Tetragonal LiTaN2 from first principles

This crystal was derived from LiVN2 (I-42d) by replacing V by Ta.

Our DFT code relaxed the cell in r2SCAN, with our DFT code's soft PAW datasets, plane waves to 500 eV, Gaussian smearing of 0.02 eV. That geometry also served for RPA@r2SCAN (VASP). A copy was also relaxed with the hybrid HSE06 (our DFT code) and PBEsol (our DFT code).

Computing times, on virtual CPUs of a shared AMD EPYC server
Method | k-points | One run
r2SCAN (our DFT code) | 8×8×8 | 47 s on 1 CPU
PBEsol (our DFT code) | 8×8×8 | 26 s on 1 CPU
revTPSS (VASP) | 8×8×8 | not given
DSH (VASP) | 5×5×5 | not given
HSE06 (our DFT code) | 4×4×4 | 44 s on 1 CPU
RPA@r2SCAN (VASP) | n/a | not given
One run is the wall time to compute the 8-atom cell from scratch, at fixed geometry with those k-points, plus any analysis of its bands, orbitals and charges, which differs between methods. One run of DSH (VASP) leaves out the run for its permittivity. Semilocal runs correct the energies, forces and stresses of HSE06 (our DFT code) for a coarse k-mesh, and a single run's time leaves them out. The RPA's time for a cell covers about twenty starts of its program, on the primitive cell and several k-meshes, which count as one run.

The RPA's numerical error is about 5 meV per atom in a crystal with a clear gap and 15 in one without, or at times three times that, so it doesn't resolve smaller differences. The HSE06 k-mesh is coarse, which can put its gap about 0.05 eV off.

The crystal is tetragonal (I-42d). Its primitive cell in POSCAR format:
LiTaN2
1.0
-2.3993 2.3993 4.5569
2.3993 -2.3993 4.5569
2.3993 2.3993 -4.5569
Li N Ta
2 4 2
Direct
0.75 0.25 0.5
0 0 0
0.5857 0.625 0.4607
0.375 0.8357 0.9607
0.1643 0.125 0.5393
0.875 0.4143 0.0393
0.25 0.75 0.5
0.5 0.5 0

Li has 4 N at 2.16 Å; Ta has 4 N at 1.94 Å.

Property | r2SCAN | HSE06 | PBEsol | RPA@r2SCAN
Band gap (eV) | 2.40 | 3.05 | 1.96 | n/a
Formation energy (eV/atom) | −1.162 | −1.037 | −1.029 | −0.986
Volume per atom (Å³) | 13.12 | 13.13 | 12.96 | n/a
Mean static permittivity | 10.7 | n/a | 11.2 | n/a
Bulk modulus (GPa) | n/a | 80 | 79 | n/a
Harmonic-mean electron mass (m_e) | 0.509 | 0.500 | 0.494 | n/a

In r2SCAN the gap is indirect; the valence edge is mainly N p; the conduction edge is mainly Ta d.

At 0 K, r2SCAN finds no imaginary vibration at the zone centre.